Crystal record: Y2ScAl3N6 (C2/m)

Y2ScAl3N6 was modelled from ScInN2 (R-3m; itself made from ScN by substitution) by replacing In by Al, then replacing 66.7% of the Sc by Ga in an ordered pattern, then replacing Ga by Y.

How was it computed?
VASP relaxed the cell in PBE, with PBE PAW potentials (N, Al, Sc_sv, Y_sv), a 520 eV cutoff, Gaussian smearing of 0.02 eV. That geometry also served for the hybrid HSEsol (our DFT code). A copy was also relaxed with the machine-learned potential PET-MAD-S 1.6.

Computing times, on virtual CPUs of a shared Intel Xeon (Granite Rapids) server
Method | k-points | One run
PBE (VASP) | 6×6×6 | not given
r2SCAN+rVV10 (our DFT code) | 6×6×6 | 35 s on 1 CPU
HSEsol (our DFT code) | 4×4×3 | 4.6 min on 1 CPU
PET-MAD-S 1.6 | n/a | under 1 s on 1 CPU
One run is the wall time to compute the 12-atom cell from scratch, at fixed geometry with those k-points, plus any analysis of its bands, orbitals and charges, which differs between methods.

Where are the atoms?
The crystal is monoclinic (C2/m). Its primitive cell in extended XYZ format, in Å:
12
Lattice="-4.7607 2.7716 0.0116 0.02 -5.5087 0.0116 1.5613 0.9014 5.0755" pbc="T T T"
N -0.008 0.067 3.965
N -1.519 -2.789 3.977
N -3.229 -0.024 3.943
N -3.234 -1.795 1.134
N -0.004 -1.914 1.122
N -1.544 0.949 1.156
Y -1.585 -0.926 2.549
Y -3.188 1.851 2.549
Sc 0.004 -3.678 2.549
Al -0.021 -5.437 0.012
Al -1.532 -2.82 0.012
Al -3.167 0.012 0.012

What is known of its stability?
At 0 K, PBE in our DFT code finds no imaginary vibration at the zone centre.

What does the calculation predict?
Band gap (eV): PBE gives 0.78, HSEsol gives 1.78
Formation energy (eV/atom): PBE gives −1.313, PET-MAD-S 1.6 gives −1.592
Volume per atom (Å³): PBE gives 11.09, PET-MAD-S 1.6 gives 10.88
Bulk modulus (GPa): PET-MAD-S 1.6 gives 191
Harmonic-mean hole mass (m_e): PBE gives 0.46

In PBE the gap is indirect; the valence edge is mainly N p; the conduction edge is mainly Y d and Sc d.